Relaxed structures: Zn2SSe

One point defect at a time was put into Zn2SSe: Zn vacancy (next to 4 S); Se vacancy (site 2 of 2). The perfect cell has 32 atoms. Its lattice was held, and the atoms relaxed.

A neutral Zn vacancy (next to 4 S) in Zn2SSe (R3m), 32-atom cell, spin-polarized, relaxed in r2SCAN (VASP):
{"group": "R3m", "cell": {"a": 7.813, "c": 38.327}, "sites": [["S", "3a", 0, 0, 0.5604], ["S", "3a", 0, 0, 0.8152], ["S", "9b", 0.0006, 0.5003, 0.5611], ["S", "9b", 0.0057, 0.5028, 0.8146], ["Se", "3a", 0, 0, 0.0632], ["Se", "3a", 0, 0, 0.3106], ["Se", "9b", 0.0001, 0.5001, 0.0641], ["Se", "9b", 0.0009, 0.5004, 0.3101], ["Zn", "3a", 0, 0, 0.2456], ["Zn", "3a", 0, 0, 0.7551], ["Zn", "3a", 0, 0, 0.9996], ["Zn", "9b", 0.0008, 0.5004, 0.7555], ["Zn", "9b", 0.0066, 0.5033, 0.2447], ["Zn", "9b", 0.1669, 0.3338, 0.3338], ["Zn", "9b", 0.1695, 0.3389, 0.8328]]}

A neutral Zn vacancy (next to 4 S) in Zn2SSe (R3m), 32-atom cell, spin-polarized, relaxed in PBEsol (VASP) (doubtful):
{"group": "R3m", "cell": {"a": 7.775, "c": 38.124}, "sites": [["S", "3a", 0, 0, 0.6847], ["S", "3a", 0, 0, 0.941], ["S", "9b", 0.0003, 0.5001, 0.6848], ["S", "9b", 0.1671, 0.3343, 0.2724], ["Se", "3a", 0, 0, 0.1897], ["Se", "3a", 0, 0, 0.4364], ["Se", "9b", 0.1669, 0.3339, 0.5234], ["Se", "9b", 0.167, 0.334, 0.7692], ["Zn", "3a", 0, 0, 0.2549], ["Zn", "3a", 0, 0, 0.5001], ["Zn", "3a", 0, 0, 0.7448], ["Zn", "9b", 0.0005, 0.5003, 0.4996], ["Zn", "9b", 0.008, 0.504, 0.0008], ["Zn", "9b", 0.1672, 0.3344, 0.077], ["Zn", "9b", 0.1711, 0.3423, 0.589]]}

A neutral Se vacancy (site 2 of 2) in Zn2SSe (R3m), 32-atom cell, relaxed in r2SCAN (VASP):
31
Lattice="3.9063 -6.7659 0 -3.9063 -6.7659 0 0 -4.5106 -12.7755" pbc="T T T"
Zn -0.006 -11.258 -12.75
Zn 1.932 -7.901 -12.75
Zn -3.875 -11.296 -12.741
Zn -1.862 -7.948 -12.711
S 0.037 -13.555 -12.059
S 1.957 -10.153 -12.031
S -1.944 -10.221 -11.874
S 0.065 -6.74 -11.874
Zn 0.451 -13.794 -9.845
Zn 1.826 -10.078 -9.707
Zn -2.054 -10.596 -9.42
Zn 0.335 -6.458 -9.42
Se -0.043 -15.847 -8.786
Se 1.982 -12.34 -8.786
Se -0.116 -8.956 -8.841
Zn 1.76 -5.529 -6.97
Zn -0.009 -9.018 -6.404
Zn 1.835 -12.354 -6.313
Zn 3.802 -8.947 -6.313
Se -0.201 -11.291 -5.608
Se 1.863 -7.715 -5.608
Se -0.051 -4.483 -5.571
Se -1.994 -7.872 -5.51
Zn -0.054 -11.273 -3.102
Zn -1.987 -7.876 -3.069
Zn 1.921 -7.852 -3.102
Zn -0.008 -4.508 -3.096
S -0.028 -13.518 -2.317
S -1.983 -10.131 -2.32
S 1.939 -10.143 -2.333
S -0.033 -6.752 -2.32

A neutral Se vacancy (site 2 of 2) in Zn2SSe (R3m), 32-atom cell, relaxed in PBEsol (VASP):
31
Lattice="3.8877 -6.7336 0 -3.8877 -6.7336 0 0 -4.4891 -12.7081" pbc="T T T"
Zn -3.858 -11.242 -12.668
Zn -0.005 -11.204 -12.676
Zn 1.923 -7.864 -12.676
Zn -1.853 -7.91 -12.643
S 0.037 -13.491 -12.002
S 1.949 -10.105 -11.965
S -1.935 -10.173 -11.804
S 0.065 -6.709 -11.804
Zn 0.452 -13.73 -9.794
Zn 1.813 -10.027 -9.651
Zn -2.044 -10.548 -9.375
Zn 0.336 -6.426 -9.375
Se -0.127 -8.907 -8.795
Se -0.04 -15.781 -8.735
Se 1.982 -12.279 -8.735
Zn 1.743 -5.497 -6.975
Zn -0.005 -8.977 -6.366
Zn 1.824 -12.293 -6.276
Zn 3.781 -8.904 -6.276
Se -0.216 -11.245 -5.586
Se 1.853 -7.66 -5.586
Se -1.982 -7.836 -5.475
Se -0.043 -4.466 -5.545
Zn -0.052 -11.22 -3.09
Zn 1.914 -7.816 -3.09
Zn -0.008 -4.487 -3.08
Zn -1.976 -7.839 -3.041
S -0.028 -13.453 -2.302
S -1.972 -10.084 -2.305
S 1.931 -10.095 -2.323
S -0.03 -6.72 -2.305
